Computed properties of Ti3MoNi4 (R-3m)

This crystal was built from Ti3TaCo4 (R-3m) by replacing Ta by Mo, then replacing Co by Ni.

How was it computed?
VASP relaxed the cell in r2SCAN, with PBE PAW potentials (Ti_sv, Ni, Mo_sv), a 500 eV cutoff, Gaussian smearing of 0.1 eV. A copy was also relaxed with PBEsol (VASP) and the machine-learned potential MACE-MPA-0.

Computing times, on virtual CPUs of a shared Intel Xeon server
Method | k-points | One run
r2SCAN (VASP) | 10×10×10 | 3.5 min on 8 CPUs
PBEsol (VASP) | 10×10×10 | 3.1 min on 2 CPUs
MACE-MPA-0 | n/a | under 1 s on 1 CPU
One run is the wall time to compute the 8-atom cell from scratch, at fixed geometry with those k-points, plus any analysis of its bands, orbitals and charges, which differs between methods.

A machine-learned potential finds that this structure, once disturbed, distorts and gains at least 38 meV per atom. The properties listed below are for a state with no moment on Ni. The density of states is a broadened average over interpolated bands, and can be 20% or more from the value at the Fermi level itself.

What does the calculation predict?
Property | Method and value
Formation energy (eV/atom) | r2SCAN gives −0.245, PBEsol gives −0.271, MACE-MPA-0 gives −0.263
Volume per atom (Å³) | r2SCAN gives 13.30, PBEsol gives 13.04, MACE-MPA-0 gives 13.47
Bulk modulus (GPa) | MACE-MPA-0 gives 162
Density of states at E_F (states/eV per atom) | r2SCAN gives 0.82, PBEsol gives 0.92

It has no band gap in r2SCAN, and the states at the Fermi level are mainly Ni d and Ti d.

What is known of its stability?
At 0 K, MACE-MPA-0 finds no imaginary vibration in a supercell of 32 atoms.

Where are the atoms?
The crystal is trigonal (R-3m). Its primitive cell in fractional coordinates:
a, b, c = 4.164, 4.164, 7.48 Å; α, β, γ = 106.16°, 106.16°, 60°
Ti 0 0 0
Ti 0.2322 0.2322 0.6967
Ti 0.7678 0.7678 0.3033
Ni 0.107 0.107 0.3211
Ni 0.893 0.893 0.6789
Ni 0.3735 0.3735 0.1206
Ni 0.6265 0.6265 0.8794
Mo 0.5 0.5 0.5